Relaxed structures: Hf3Co4Ge4

In Hf3Co4Ge4, one Hf atom in 9 (6-fold site) was replaced by Ti or W. All runs used one cell of 33 atoms, in which the atoms and the lattice relaxed.

Hf3Co4Ge4 (C2/m), relaxed in r2SCAN:
{"group": "C2/m", "cell": {"a": 7.59, "b": 12.78, "c": 3.792, "beta": 119.96}, "sites": [["Co", "8j", 0.2013, 0.1771, 0.7012], ["Ge", "4g", 0, 0.2147, 0], ["Ge", "4i", 0.1999, 0.5, 0.1999], ["Hf", "2a", 0, 0, 0], ["Hf", "4h", 0, 0.3701, 0.5]]}

Hf3Co4Ge4 (C2/m), relaxed in PBEsol:
{"group": "C2/m", "cell": {"a": 7.551, "b": 12.725, "c": 3.778, "beta": 120.0}, "sites": [["Co", "8j", 0.2007, 0.1767, 0.7006], ["Ge", "4g", 0, 0.2151, 0], ["Ge", "4i", 0.1996, 0.5, 0.1996], ["Hf", "2a", 0, 0, 0], ["Hf", "4h", 0, 0.371, 0.5]]}

Hf3Co4Ge4 (C2/m), relaxed in HSE06:
{"group": "C2/m", "cell": {"a": 7.573, "b": 12.794, "c": 3.782, "beta": 119.92}, "sites": [["Co", "8j", 0.2034, 0.1785, 0.703], ["Ge", "4g", 0, 0.2127, 0], ["Ge", "4i", 0.1997, 0.5, 0.1999], ["Hf", "2a", 0, 0, 0], ["Hf", "4h", 0, 0.3679, 0.5]]}

Hf3Co4Ge4 (C2/m), relaxed in HSEsol:
{"group": "C2/m", "cell": {"a": 7.506, "b": 12.694, "c": 3.747, "beta": 119.91}, "sites": [["Co", "8j", 0.2032, 0.1783, 0.7029], ["Ge", "4g", 0, 0.2128, 0], ["Ge", "4i", 0.1996, 0.5, 0.1997], ["Hf", "2a", 0, 0, 0], ["Hf", "4h", 0, 0.368, 0.5]]}

Ti substituting for Hf (6-fold site) in Hf3Co4Ge4 (C2/m), 1 in 9, relaxed in r2SCAN:
{"group": "C2/m", "cell": {"a": 7.572, "b": 12.757, "c": 10.015, "beta": 100.85}, "sites": [["Co", "8j", 0.0332, 0.1774, 0.2348], ["Co", "8j", 0.1337, 0.3233, 0.4327], ["Co", "8j", 0.1971, 0.3217, 0.8998], ["Ge", "4g", 0, 0.2093, 0], ["Ge", "4i", 0.0337, 0, 0.7392], ["Ge", "4i", 0.1404, 0.5, 0.9346], ["Ge", "4i", 0.2009, 0.5, 0.3983], ["Ge", "8j", 0.1668, 0.2848, 0.6662], ["Hf", "4h", 0, 0.1289, 0.5], ["Hf", "4i", 0.1678, 0.5, 0.6672], ["Hf", "8j", 0.1647, 0.3697, 0.1643], ["Ti", "2a", 0, 0, 0]]}

Ti substituting for Hf (6-fold site) in Hf3Co4Ge4 (C2/m), 1 in 9, relaxed in PBEsol:
{"group": "C2/m", "cell": {"a": 7.531, "b": 12.705, "c": 9.969, "beta": 100.7}, "sites": [["Co", "8j", 0.0336, 0.177, 0.2346], ["Co", "8j", 0.1332, 0.3237, 0.4329], ["Co", "8j", 0.1975, 0.3221, 0.8997], ["Ge", "4g", 0, 0.2097, 0], ["Ge", "4i", 0.0339, 0, 0.7393], ["Ge", "4i", 0.1401, 0.5, 0.9346], ["Ge", "4i", 0.2011, 0.5, 0.3981], ["Ge", "8j", 0.1668, 0.2844, 0.6661], ["Hf", "4h", 0, 0.1281, 0.5], ["Hf", "4i", 0.1677, 0.5, 0.6668], ["Hf", "8j", 0.1648, 0.3705, 0.1643], ["Ti", "2a", 0, 0, 0]]}

Ti substituting for Hf (6-fold site) in Hf3Co4Ge4 (C2/m), 1 in 9, relaxed in HSE06:
{"group": "C2/m", "cell": {"a": 7.56, "b": 12.758, "c": 9.99, "beta": 100.94}, "sites": [["Co", "8j", 0.0321, 0.1781, 0.2353], ["Co", "8j", 0.1352, 0.3219, 0.4321], ["Co", "8j", 0.1963, 0.3207, 0.9005], ["Ge", "4g", 0, 0.2072, 0], ["Ge", "4i", 0.0343, 0, 0.7395], ["Ge", "4i", 0.1408, 0.5, 0.9353], ["Ge", "4i", 0.201, 0.5, 0.3984], ["Ge", "8j", 0.1665, 0.2867, 0.6662], ["Hf", "4h", 0, 0.1313, 0.5], ["Hf", "4i", 0.1678, 0.5, 0.6677], ["Hf", "8j", 0.1641, 0.3674, 0.1646], ["Ti", "2a", 0, 0, 0]]}

W substituting for Hf (6-fold site) in Hf3Co4Ge4 (C2/m), 1 in 9, relaxed in r2SCAN:
{"group": "C2/m", "cell": {"a": 7.556, "b": 12.715, "c": 10.01, "beta": 100.54}, "sites": [["Co", "8j", 0.0345, 0.1765, 0.2343], ["Co", "8j", 0.1336, 0.3232, 0.4325], ["Co", "8j", 0.1979, 0.3223, 0.8994], ["Ge", "4g", 0, 0.2094, 0], ["Ge", "4i", 0.035, 0, 0.7405], ["Ge", "4i", 0.1412, 0.5, 0.9349], ["Ge", "4i", 0.1991, 0.5, 0.3979], ["Ge", "8j", 0.166, 0.2843, 0.666], ["Hf", "4h", 0, 0.1285, 0.5], ["Hf", "4i", 0.172, 0.5, 0.6698], ["Hf", "8j", 0.1647, 0.3699, 0.1641], ["W", "2a", 0, 0, 0]]}

W substituting for Hf (6-fold site) in Hf3Co4Ge4 (C2/m), 1 in 9, relaxed in PBEsol:
{"group": "C2/m", "cell": {"a": 7.516, "b": 12.667, "c": 9.967, "beta": 100.41}, "sites": [["Co", "8j", 0.0346, 0.1763, 0.2342], ["Co", "8j", 0.1334, 0.3235, 0.4329], ["Co", "8j", 0.1981, 0.3225, 0.8994], ["Ge", "4g", 0, 0.2096, 0], ["Ge", "4i", 0.0352, 0, 0.7404], ["Ge", "4i", 0.1411, 0.5, 0.9349], ["Ge", "4i", 0.1989, 0.5, 0.3978], ["Ge", "8j", 0.166, 0.284, 0.6661], ["Hf", "4h", 0, 0.1277, 0.5], ["Hf", "4i", 0.172, 0.5, 0.6695], ["Hf", "8j", 0.1644, 0.3705, 0.1641], ["W", "2a", 0, 0, 0]]}

W substituting for Hf (6-fold site) in Hf3Co4Ge4 (C2/m), 1 in 9, relaxed in HSE06:
{"group": "C2/m", "cell": {"a": 7.545, "b": 12.714, "c": 9.982, "beta": 100.68}, "sites": [["Co", "8j", 0.0328, 0.1771, 0.2341], ["Co", "8j", 0.1345, 0.3213, 0.4311], ["Co", "8j", 0.1975, 0.3214, 0.9002], ["Ge", "4g", 0, 0.2086, 0], ["Ge", "4i", 0.0356, 0, 0.7404], ["Ge", "4i", 0.1405, 0.5, 0.9359], ["Ge", "4i", 0.199, 0.5, 0.3984], ["Ge", "8j", 0.1663, 0.2864, 0.6657], ["Hf", "4h", 0, 0.1308, 0.5], ["Hf", "4i", 0.1724, 0.5, 0.6705], ["Hf", "8j", 0.1641, 0.3682, 0.1653], ["W", "2a", 0, 0, 0]]}

W substituting for Hf (6-fold site) in Hf3Co4Ge4 (C2/m), 1 in 9, relaxed in HSEsol:
{"group": "C2/m", "cell": {"a": 7.479, "b": 12.613, "c": 9.895, "beta": 100.66}, "sites": [["Co", "8j", 0.0329, 0.1771, 0.2342], ["Co", "8j", 0.1344, 0.3215, 0.4313], ["Co", "8j", 0.1977, 0.3216, 0.9001], ["Ge", "4g", 0, 0.2087, 0], ["Ge", "4i", 0.0359, 0, 0.7402], ["Ge", "4i", 0.1402, 0.5, 0.9358], ["Ge", "4i", 0.1988, 0.5, 0.3984], ["Ge", "8j", 0.1663, 0.2863, 0.6658], ["Hf", "4h", 0, 0.1306, 0.5], ["Hf", "4i", 0.1727, 0.5, 0.6704], ["Hf", "8j", 0.164, 0.3683, 0.1653], ["W", "2a", 0, 0, 0]]}
